Relaxed structures: ScAlN2

The crystal structure of ScAlN2 was changed from P-6m2 to I-42d or Pna21. The composition was held, and the atoms and the lattice relaxed within each structure's symmetry.

ScAlN2 (P-6m2), unstable to distortion according to a learned potential, relaxed in r2SCAN:
{"group": "P-6m2", "cell": {"a": 3.524, "c": 4.349}, "sites": [["Al", "1b", 0, 0, 0.5], ["N", "1a", 0, 0, 0], ["N", "1d", "1/3", "2/3", 0.5], ["Sc", "1c", "1/3", "2/3", 0]]}

ScAlN2 (P-6m2), unstable to distortion according to a learned potential, relaxed in r2SCAN+rVV10:
{"group": "P-6m2", "cell": {"a": 3.519, "c": 4.343}, "sites": [["Al", "1b", 0, 0, 0.5], ["N", "1a", 0, 0, 0], ["N", "1d", "1/3", "2/3", 0.5], ["Sc", "1c", "1/3", "2/3", 0]]}

ScAlN2 (I-42d), relaxed in r2SCAN:
{"group": "I-42d", "cell": {"a": 4.668, "c": 9.039}, "sites": [["Al", "4a", 0, 0, 0], ["N", "8d", 0.2162, 0.25, 0.125], ["Sc", "4b", 0, 0, 0.5]]}

ScAlN2 (I-42d), relaxed in r2SCAN+rVV10:
{"group": "I-42d", "cell": {"a": 4.663, "c": 9.016}, "sites": [["Al", "4a", 0, 0, 0], ["N", "8d", 0.2163, 0.25, 0.125], ["Sc", "4b", 0, 0, 0.5]]}

ScAlN2 (Pna21), relaxed in r2SCAN:
{"group": "Pna2_1", "cell": {"a": 5.757, "b": 6.757, "c": 4.986}, "sites": [["Al", "4a", 0.0756, 0.1263, 0.999], ["N", "4a", 0.0606, 0.1093, 0.3769], ["N", "4a", 0.0995, 0.641, 0.4127], ["Sc", "4a", 0.0929, 0.624, 0.9814]]}

ScAlN2 (Pna21), relaxed in r2SCAN+rVV10:
{"group": "Pna2_1", "cell": {"a": 5.756, "b": 6.764, "c": 4.951}, "sites": [["Al", "4a", 0.0756, 0.1264, 0.9981], ["N", "4a", 0.0604, 0.1093, 0.3784], ["N", "4a", 0.0994, 0.641, 0.414], ["Sc", "4a", 0.0928, 0.6241, 0.9795]]}
